Crystal record: Fe6NiGe (P4/mmm)

This crystal was derived from Fe6CoGe (P4/mmm) by replacing Co by Ni.

Structure relaxed by PBEsol in the program GPAW. Also run on that structure: r2SCAN (VASP). Relaxed separately: the machine-learned potential PET-OMat-S.

Computing times, on virtual CPUs of a shared Intel Xeon server
Method | k-points | One run
PBEsol (GPAW) | 9×9×6 | 2 min on 8 CPUs
r2SCAN (VASP) | 9×9×6 | not given
PET-OMat-S | n/a | under 1 s on 1 CPU
PBEsol+DMFT (w2dynamics) | 12×12×8 | not given
One run is the wall time to compute the 8-atom cell from scratch, at fixed geometry with those k-points, plus any analysis of its bands, orbitals and charges, which differs between methods. DMFT's k-points and times are for primitive cells, which can have fewer atoms, and one run covers its bands and all the iterations of its loop.

The density of states is a broadened average over interpolated bands, and can be 20% or more from the value at the Fermi level itself. Bulk Fe6NiGe was computed with parallel spins. At its relaxed geometry under PBEsol, one antiparallel start ends about 115 meV per magnetic atom higher, and no other order was tried.

The crystal is tetragonal, P4/mmm (No. 123), with a = 3.780 Å, c = 6.344 Å. Its sites are Fe 1a (0, 0, 0), 1d (1/2, 1/2, 1/2), 4i (0, 1/2, 0.256); Ni 1b (0, 0, 1/2); Ge 1c (1/2, 1/2, 0).

At 0 K, PET-OMat-S finds no imaginary vibration in a supercell of 64 atoms.

Property | PBEsol | PET-OMat-S | r2SCAN
Formation energy (eV/atom) | −0.035 | −0.030 | n/a
Spin moment per atom (μB) | 1.77 | n/a | 2.01
Volume per atom (Å³) | 11.33 | 11.68 | n/a
Bulk modulus (GPa) | n/a | 148 | n/a
Density of states at E_F (states/eV per atom) | 0.84 | n/a | 0.67

It has no band gap in PBEsol, and the states at the Fermi level are mainly Fe d. Dynamical mean-field theory (PBEsol+DMFT in w2dynamics; U = 6.6 eV and J = 0.82 eV on Fe d; U = 8.5 eV and J = 0.93 eV on Ni d) describes the paramagnet at 600 K. Such results depend on U and J. The paramagnet is a bad metal, in which d electrons of Fe scatter too strongly to form quasiparticles, so it has no mass enhancement. It has unscreened d moments of up to 2.1 μB.